Relaxed structures: K3Bi3Te2SSe3

In K3Bi3Te2SSe3, every K atom was replaced by Rb or Cs. Each began in the structure of K3Bi3Te2SSe3, and the atoms and the lattice relaxed within its symmetry.

K3Bi3Te2SSe3 (Cm), relaxed in HSE06 (our DFT code):
{"group": "Cm", "cell": {"a": 7.518, "b": 13.047, "c": 8.286, "beta": 107.9}, "sites": [["Bi", "2a", 0.3204, 0.5, 0.5102], ["Bi", "4b", 0.3381, 0.1608, 0.4991], ["K", "2a", 0.3581, 0, 0.0271], ["K", "4b", 0.3313, 0.3419, 0.0212], ["S", "2a", 0.071, 0.5, 0.6943], ["Se", "2a", 0.101, 0, 0.2975], ["Se", "4b", 0.0999, 0.3272, 0.2988], ["Te", "4b", 0.0768, 0.165, 0.7303]]}

K3Bi3Te2SSe3 (Cm), relaxed in r2SCAN+rVV10 (our DFT code):
{"group": "Cm", "cell": {"a": 7.486, "b": 12.99, "c": 8.181, "beta": 107.96}, "sites": [["Bi", "2a", 0.3449, 0.5, 0.4932], ["Bi", "4b", 0.3275, 0.1609, 0.4992], ["K", "2a", 0.3047, 0, 0.9747], ["K", "4b", 0.3375, 0.3435, 0.9799], ["S", "2a", 0.0957, 0, 0.2987], ["Se", "2a", 0.0689, 0.5, 0.7063], ["Se", "4b", 0.0683, 0.1726, 0.7059], ["Te", "4b", 0.0884, 0.3346, 0.2647]]}

K3Bi3Te2SSe3 (Cm), relaxed in rMS-RPBEl (VASP):
{"group": "Cm", "cell": {"a": 7.611, "b": 13.196, "c": 8.456, "beta": 107.65}, "sites": [["Bi", "2a", 0.3206, 0.5, 0.5057], ["Bi", "4b", 0.3401, 0.1603, 0.5012], ["K", "2a", 0.355, 0, 0.0279], ["K", "4b", 0.3332, 0.3405, 0.0222], ["S", "2a", 0.0668, 0.5, 0.6912], ["Se", "2a", 0.0982, 0, 0.3024], ["Se", "4b", 0.1025, 0.3287, 0.3026], ["Te", "4b", 0.0751, 0.1658, 0.7242]]}

K3Bi3Te2SSe3 (Cm), relaxed in HISS (our DFT code):
{"group": "Cm", "cell": {"a": 7.504, "b": 13.057, "c": 8.259, "beta": 108.18}, "sites": [["Bi", "2a", 0.3462, 0.5, 0.4767], ["Bi", "4b", 0.3342, 0.1622, 0.5071], ["K", "2a", 0.3026, 0, 0.9728], ["K", "4b", 0.3376, 0.3434, 0.9792], ["S", "2a", 0.0872, 0, 0.3022], ["Se", "2a", 0.0551, 0.5, 0.7059], ["Se", "4b", 0.0704, 0.1773, 0.7013], ["Te", "4b", 0.091, 0.3367, 0.2696]]}

K3Bi3Te2SSe3 (Cm), relaxed in optB88-vdW (CP2K):
{"group": "Cm", "cell": {"a": 7.605, "b": 13.195, "c": 8.207, "beta": 108.18}, "sites": [["Bi", "2a", 0.3446, 0.5, 0.4933], ["Bi", "4b", 0.3273, 0.1609, 0.4988], ["K", "2a", 0.3038, 0, 0.9753], ["K", "4b", 0.3383, 0.3441, 0.9806], ["S", "2a", 0.0946, 0, 0.2946], ["Se", "2a", 0.0702, 0.5, 0.7097], ["Se", "4b", 0.0694, 0.1727, 0.7095], ["Te", "4b", 0.087, 0.3346, 0.2609]]}

Rb3Bi3Te2SSe3 (Cm), relaxed in PBEsol (our DFT code):
{"group": "Cm", "cell": {"a": 7.507, "b": 13.021, "c": 8.464, "beta": 107.41}, "sites": [["Bi", "2a", 0.3208, 0.5, 0.5042], ["Bi", "4b", 0.3408, 0.1603, 0.5022], ["Rb", "2a", 0.3589, 0, 0.0264], ["Rb", "4b", 0.3299, 0.3425, 0.0198], ["S", "2a", 0.0671, 0.5, 0.691], ["Se", "2a", 0.0991, 0, 0.3049], ["Se", "4b", 0.103, 0.3274, 0.3051], ["Te", "4b", 0.0747, 0.1653, 0.7236]]}

Rb3Bi3Te2SSe3 (Cm), relaxed in r2SCAN+rVV10 (our DFT code):
{"group": "Cm", "cell": {"a": 7.533, "b": 13.085, "c": 8.488, "beta": 107.48}, "sites": [["Bi", "2a", 0.3458, 0.5, 0.4915], ["Bi", "4b", 0.3277, 0.1607, 0.4995], ["Rb", "2a", 0.3024, 0, 0.975], ["Rb", "4b", 0.3389, 0.3442, 0.9806], ["S", "2a", 0.097, 0, 0.308], ["Se", "2a", 0.0634, 0.5, 0.6966], ["Se", "4b", 0.0655, 0.1737, 0.6954], ["Te", "4b", 0.0922, 0.3352, 0.275]]}

Rb3Bi3Te2SSe3 (Cm), relaxed in optB88-vdW (CP2K):
{"group": "Cm", "cell": {"a": 7.664, "b": 13.31, "c": 8.523, "beta": 107.69}, "sites": [["Bi", "2a", 0.3459, 0.5, 0.4916], ["Bi", "4b", 0.3275, 0.1606, 0.4993], ["Rb", "2a", 0.3034, 0, 0.9755], ["Rb", "4b", 0.3385, 0.3438, 0.9808], ["S", "2a", 0.0962, 0, 0.3044], ["Se", "2a", 0.0649, 0.5, 0.6992], ["Se", "4b", 0.0663, 0.1736, 0.6982], ["Te", "4b", 0.0913, 0.3351, 0.2724]]}

Cs3Bi3Te2SSe3 (Cm), relaxed in PBEsol (our DFT code):
{"group": "Cm", "cell": {"a": 7.549, "b": 13.107, "c": 8.788, "beta": 106.93}, "sites": [["Bi", "2a", 0.3203, 0.5, 0.5051], ["Bi", "4b", 0.341, 0.1601, 0.5023], ["Cs", "2a", 0.3609, 0, 0.0267], ["Cs", "4b", 0.3282, 0.3433, 0.0191], ["S", "2a", 0.0658, 0.5, 0.6822], ["Se", "2a", 0.1038, 0, 0.3141], ["Se", "4b", 0.1056, 0.3264, 0.3148], ["Te", "4b", 0.0711, 0.1647, 0.7137]]}

Cs3Bi3Te2SSe3 (Cm), relaxed in r2SCAN+rVV10 (our DFT code):
{"group": "Cm", "cell": {"a": 7.573, "b": 13.163, "c": 8.869, "beta": 106.88}, "sites": [["Bi", "2a", 0.3197, 0.5, 0.5096], ["Bi", "4b", 0.3389, 0.1606, 0.5004], ["Cs", "2a", 0.3664, 0, 0.0252], ["Cs", "4b", 0.3265, 0.3446, 0.0191], ["S", "2a", 0.068, 0.5, 0.6816], ["Se", "2a", 0.109, 0, 0.3134], ["Se", "4b", 0.1041, 0.3252, 0.3157], ["Te", "4b", 0.0703, 0.1641, 0.7138]]}

Cs3Bi3Te2SSe3 (Cm), relaxed in rMS-RPBEl (VASP):
{"group": "Cm", "cell": {"a": 7.746, "b": 13.458, "c": 9.06, "beta": 107.09}, "sites": [["Bi", "2a", 0.3499, 0.5, 0.4871], ["Bi", "4b", 0.3294, 0.1608, 0.5014], ["Cs", "2a", 0.3083, 0, 0.9704], ["Cs", "4b", 0.3352, 0.3408, 0.9796], ["S", "2a", 0.0973, 0, 0.3247], ["Se", "2a", 0.0531, 0.5, 0.6818], ["Se", "4b", 0.0606, 0.1755, 0.6782], ["Te", "4b", 0.0991, 0.3367, 0.2949]]}

Cs3Bi3Te2SSe3 (Cm), relaxed in HISS (our DFT code):
{"group": "Cm", "cell": {"a": 7.631, "b": 13.3, "c": 8.863, "beta": 107.45}, "sites": [["Bi", "2a", 0.3484, 0.5, 0.4724], ["Bi", "4b", 0.3355, 0.1624, 0.5078], ["Cs", "2a", 0.294, 0, 0.9736], ["Cs", "4b", 0.3409, 0.3443, 0.9809], ["S", "2a", 0.0871, 0, 0.317], ["Se", "2a", 0.0396, 0.5, 0.6903], ["Se", "4b", 0.0681, 0.1817, 0.682], ["Te", "4b", 0.0996, 0.3388, 0.2887]]}

Cs3Bi3Te2SSe3 (Cm), relaxed in optB88-vdW (CP2K):
{"group": "Cm", "cell": {"a": 7.728, "b": 13.435, "c": 8.905, "beta": 107.16}, "sites": [["Bi", "2a", 0.3193, 0.5, 0.51], ["Bi", "4b", 0.3391, 0.1604, 0.5005], ["Cs", "2a", 0.3647, 0, 0.0249], ["Cs", "4b", 0.3271, 0.3438, 0.0185], ["S", "2a", 0.069, 0.5, 0.6842], ["Se", "2a", 0.1082, 0, 0.3117], ["Se", "4b", 0.1036, 0.3251, 0.314], ["Te", "4b", 0.0709, 0.1641, 0.7156]]}

Rb3Bi3Te2SSe3 (Cm), held on the lattice of K3Bi3Te2SSe3, relaxed in HSE06 (our DFT code):
{"group": "Cm", "cell": {"a": 7.518, "b": 13.045, "c": 8.286, "beta": 107.88}, "sites": [["Bi", "2a", 0.3464, 0.5, 0.4893], ["Bi", "4b", 0.3289, 0.161, 0.5004], ["Rb", "2a", 0.3004, 0, 0.9756], ["Rb", "4b", 0.3398, 0.3443, 0.9813], ["S", "2a", 0.0939, 0, 0.3063], ["Se", "2a", 0.0612, 0.5, 0.698], ["Se", "4b", 0.0665, 0.1754, 0.6958], ["Te", "4b", 0.0926, 0.3361, 0.274]]}

Rb3Bi3Te2SSe3 (Cm), held on the lattice of K3Bi3Te2SSe3, relaxed in PBEsol (our DFT code):
{"group": "Cm", "cell": {"a": 7.457, "b": 12.926, "c": 8.187, "beta": 107.84}, "sites": [["Bi", "2a", 0.3211, 0.5, 0.5036], ["Bi", "4b", 0.3407, 0.1606, 0.5028], ["Rb", "2a", 0.3651, 0, 0.0249], ["Rb", "4b", 0.3264, 0.3447, 0.0178], ["S", "2a", 0.0704, 0.5, 0.6982], ["Se", "2a", 0.0994, 0, 0.3003], ["Se", "4b", 0.1006, 0.3255, 0.3008], ["Te", "4b", 0.0757, 0.1645, 0.729]]}

Rb3Bi3Te2SSe3 (Cm), held on the lattice of K3Bi3Te2SSe3, relaxed in r2SCAN (our DFT code):
{"group": "Cm", "cell": {"a": 7.536, "b": 13.074, "c": 8.253, "beta": 107.94}, "sites": [["Bi", "2a", 0.3457, 0.5, 0.4913], ["Bi", "4b", 0.3283, 0.161, 0.4995], ["Rb", "2a", 0.2976, 0, 0.976], ["Rb", "4b", 0.3412, 0.3454, 0.9815], ["S", "2a", 0.0943, 0, 0.3041], ["Se", "2a", 0.0621, 0.5, 0.6999], ["Se", "4b", 0.0675, 0.1754, 0.6979], ["Te", "4b", 0.0919, 0.336, 0.2715]]}

Rb3Bi3Te2SSe3 (Cm), held on the lattice of K3Bi3Te2SSe3, relaxed in r2SCAN+rVV10 (our DFT code):
{"group": "Cm", "cell": {"a": 7.486, "b": 12.991, "c": 8.18, "beta": 107.96}, "sites": [["Bi", "2a", 0.3216, 0.5, 0.5069], ["Bi", "4b", 0.339, 0.161, 0.5014], ["Rb", "2a", 0.3709, 0, 0.0238], ["Rb", "4b", 0.3241, 0.3461, 0.0179], ["S", "2a", 0.0727, 0.5, 0.6981], ["Se", "2a", 0.1038, 0, 0.2984], ["Se", "4b", 0.0984, 0.3242, 0.3002], ["Te", "4b", 0.0754, 0.1639, 0.7308]]}

Rb3Bi3Te2SSe3 (Cm), held on the lattice of K3Bi3Te2SSe3, relaxed in optB88-vdW (CP2K):
{"group": "Cm", "cell": {"a": 7.605, "b": 13.195, "c": 8.207, "beta": 108.19}, "sites": [["Bi", "2a", 0.3216, 0.5, 0.5066], ["Bi", "4b", 0.3393, 0.1609, 0.5017], ["Rb", "2a", 0.3695, 0, 0.0235], ["Rb", "4b", 0.3247, 0.3457, 0.0176], ["S", "2a", 0.0733, 0.5, 0.7019], ["Se", "2a", 0.102, 0, 0.2957], ["Se", "4b", 0.0976, 0.3244, 0.2972], ["Te", "4b", 0.0765, 0.1641, 0.7335]]}
